Relaxed structures: Mo2S2SeTe

In Mo2S2SeTe, one Se atom in 6 (site 1 of 2) was replaced by N, Sb or Bi. All runs used one cell of 36 atoms, in which the atoms and the lattice relaxed.

Mo2S2SeTe (P3m1), relaxed in LDA (CP2K):
{"group": "P3m1", "cell": {"a": 3.259, "c": 25.304}, "sites": [["Mo", "1b", "1/3", "2/3", 0.3832], ["Mo", "1b", "1/3", "2/3", 0.8816], ["Mo", "1c", "2/3", "1/3", 0.1242], ["Mo", "1c", "2/3", "1/3", 0.611], ["S", "1b", "1/3", "2/3", 0.0644], ["S", "1b", "1/3", "2/3", 0.1839], ["S", "1b", "1/3", "2/3", 0.5527], ["S", "1c", "2/3", "1/3", 0.4414], ["Se", "1c", "2/3", "1/3", 0.816], ["Se", "1c", "2/3", "1/3", 0.9473], ["Te", "1b", "1/3", "2/3", 0.6873], ["Te", "1c", "2/3", "1/3", 0.3069]]}

N substituting for Se (site 1 of 2) in Mo2S2SeTe (P3m1), 1 in 6, relaxed in r2SCAN+rVV10 (our DFT code) (doubtful):
{"group": "P31m", "cell": {"a": 5.681, "c": 26.045}, "sites": [["Mo", "1a", 0, 0, 0.1231], ["Mo", "1a", 0, 0, 0.6133], ["Mo", "2b", "1/3", "2/3", 0.123], ["Mo", "2b", "1/3", "2/3", 0.613], ["Mo", "3c", 0, 0.3088, 0.8845], ["Mo", "3c", 0, 0.3333, 0.383], ["N", "1a", 0, 0, 0.9204], ["S", "1a", 0, 0, 0.44], ["S", "2b", "1/3", "2/3", 0.44], ["S", "3c", 0, 0.3329, 0.0645], ["S", "3c", 0, 0.3329, 0.556], ["S", "3c", 0, 0.3334, 0.1815], ["Se", "1a", 0, 0, 0.8133], ["Se", "2b", "1/3", "2/3", 0.8229], ["Se", "2b", "1/3", "2/3", 0.9477], ["Te", "1a", 0, 0, 0.3091], ["Te", "2b", "1/3", "2/3", 0.3091], ["Te", "3c", 0, 0.3343, 0.687]]}

N substituting for Se (site 1 of 2) in Mo2S2SeTe (P3m1), 1 in 6, relaxed in rVV10 (our DFT code):
{"group": "P31m", "cell": {"a": 5.766, "c": 26.043}, "sites": [["Mo", "1a", 0, 0, 0.1233], ["Mo", "1a", 0, 0, 0.6129], ["Mo", "2b", "1/3", "2/3", 0.1232], ["Mo", "2b", "1/3", "2/3", 0.6125], ["Mo", "3c", 0, 0.3087, 0.8849], ["Mo", "3c", 0, 0.3333, 0.3829], ["N", "1a", 0, 0, 0.9208], ["S", "1a", 0, 0, 0.4406], ["S", "2b", "1/3", "2/3", 0.4406], ["S", "3c", 0, 0.3329, 0.555], ["S", "3c", 0, 0.333, 0.064], ["S", "3c", 0, 0.3333, 0.1824], ["Se", "1a", 0, 0, 0.8122], ["Se", "2b", "1/3", "2/3", 0.8222], ["Se", "2b", "1/3", "2/3", 0.9492], ["Te", "1a", 0, 0, 0.3077], ["Te", "2b", "1/3", "2/3", 0.3077], ["Te", "3c", 0, 0.3345, 0.6879]]}

N substituting for Se (site 1 of 2) in Mo2S2SeTe (P3m1), 1 in 6, relaxed in LDA (CP2K):
{"group": "P31m", "cell": {"a": 5.616, "c": 25.303}, "sites": [["Mo", "1a", 0, 0, 0.1236], ["Mo", "1a", 0, 0, 0.6118], ["Mo", "2b", "1/3", "2/3", 0.1237], ["Mo", "2b", "1/3", "2/3", 0.6114], ["Mo", "3c", 0, 0.3105, 0.8852], ["Mo", "3c", 0, 0.3333, 0.3833], ["N", "1a", 0, 0, 0.9221], ["S", "1a", 0, 0, 0.4418], ["S", "2b", "1/3", "2/3", 0.4418], ["S", "3c", 0, 0.3328, 0.5532], ["S", "3c", 0, 0.3332, 0.1837], ["S", "3c", 0, 0.3336, 0.0635], ["Se", "1a", 0, 0, 0.8122], ["Se", "2b", "1/3", "2/3", 0.8216], ["Se", "2b", "1/3", "2/3", 0.9502], ["Te", "1a", 0, 0, 0.3067], ["Te", "2b", "1/3", "2/3", 0.3067], ["Te", "3c", 0, 0.3344, 0.6882]]}
